Relaxed structures: Li5NCl2

In Li5NCl2 at 6 GPa, every N atom was replaced by P or As. Each began in the structure of Li5NCl2, and the atoms and the lattice relaxed at 6 GPa within its symmetry.

Li5PCl2 (R-3m), at 6 GPa, relaxed in PBEsol (VASP):
{"group": "R-3m", "cell": {"a": 3.909, "c": 26.792}, "sites": [["Cl", "6c", 0, 0, 0.2128], ["Li", "3b", 0, 0, 0.5], ["Li", "6c", 0, 0, 0.0839], ["Li", "6c", 0, 0, 0.3135], ["P", "3a", 0, 0, 0]]}

Li5AsCl2 (R-3m), at 6 GPa, relaxed in PBEsol (VASP):
{"group": "R-3m", "cell": {"a": 4.0, "c": 26.449}, "sites": [["As", "3a", 0, 0, 0], ["Cl", "6c", 0, 0, 0.2116], ["Li", "3b", 0, 0, 0.5], ["Li", "6c", 0, 0, 0.0874], ["Li", "6c", 0, 0, 0.3118]]}
